Relaxed structures: Ru2Rh3CoAl6

The amount of Fe in Ru2Rh3CoAl6 was varied, by putting it in place of one Rh atom (8-fold site) in cells of 48 and 24 atoms. In each cell the atoms and the lattice relaxed.

Fe substituting for Rh (8-fold site) in Ru2Rh3CoAl6 (Pmmm), 8.33% Fe, spin-polarized, relaxed in PBE:
{"group": "Fmmm", "cell": {"a": 8.383, "b": 12.01, "c": 25.148}, "sites": [["Al", "16m", 0, 0.1247, 0.4163], ["Al", "16m", 0, 0.1249, 0.2499], ["Al", "16m", 0, 0.1261, 0.0833], ["Al", "16o", 0.2487, 0.1259, 0], ["Al", "32p", 0.2498, 0.1249, 0.1679], ["Co", "8d", 0.25, 0, 0.25], ["Co", "8f", 0.25, 0.25, 0.25], ["Fe", "4a", 0, 0, 0], ["Rh", "4b", 0, 0, 0.5], ["Rh", "8h", 0, 0.2499, 0.5], ["Rh", "8i", 0, 0, 0.1693], ["Rh", "8i", 0, 0, 0.3309], ["Rh", "16m", 0, 0.2497, 0.3305], ["Ru", "16j", 0.25, 0.25, 0.0847], ["Ru", "16n", 0.2465, 0, 0.0833]]}

Fe substituting for Rh (8-fold site) in Ru2Rh3CoAl6 (Pmmm), 16.7% Fe, spin-polarized, relaxed in PBE:
{"group": "Fmmm", "cell": {"a": 6.012, "b": 8.368, "c": 25.086}, "sites": [["Al", "8d", 0.25, 0, 0.25], ["Al", "8e", 0.25, 0.25, 0], ["Al", "16j", 0.25, 0.25, 0.1678], ["Al", "16n", 0.2477, 0, 0.0831], ["Co", "8c", 0, 0.25, 0.25], ["Fe", "4b", 0, 0, 0.5], ["Rh", "4a", 0, 0, 0], ["Rh", "8i", 0, 0, 0.169], ["Rh", "8i", 0, 0, 0.3309], ["Ru", "16m", 0, 0.2463, "5/12"]]}

Fe substituting for Rh (8-fold site) in Ru2Rh3CoAl6 (Pmmm), 16.7% Fe, spin-polarized, relaxed in r2SCAN (doubtful):
{"group": "Fmmm", "cell": {"a": 5.986, "b": 8.281, "c": 24.991}, "sites": [["Al", "8d", 0.25, 0, 0.25], ["Al", "8e", 0.25, 0.25, 0], ["Al", "16j", 0.25, 0.25, 0.168], ["Al", "16n", 0.2419, 0, 0.085], ["Co", "8c", 0, 0.25, 0.25], ["Fe", "4b", 0, 0, 0.5], ["Rh", "4a", 0, 0, 0], ["Rh", "8i", 0, 0, 0.1696], ["Rh", "8i", 0, 0, 0.3305], ["Ru", "16m", 0, 0.2438, 0.4168]]}
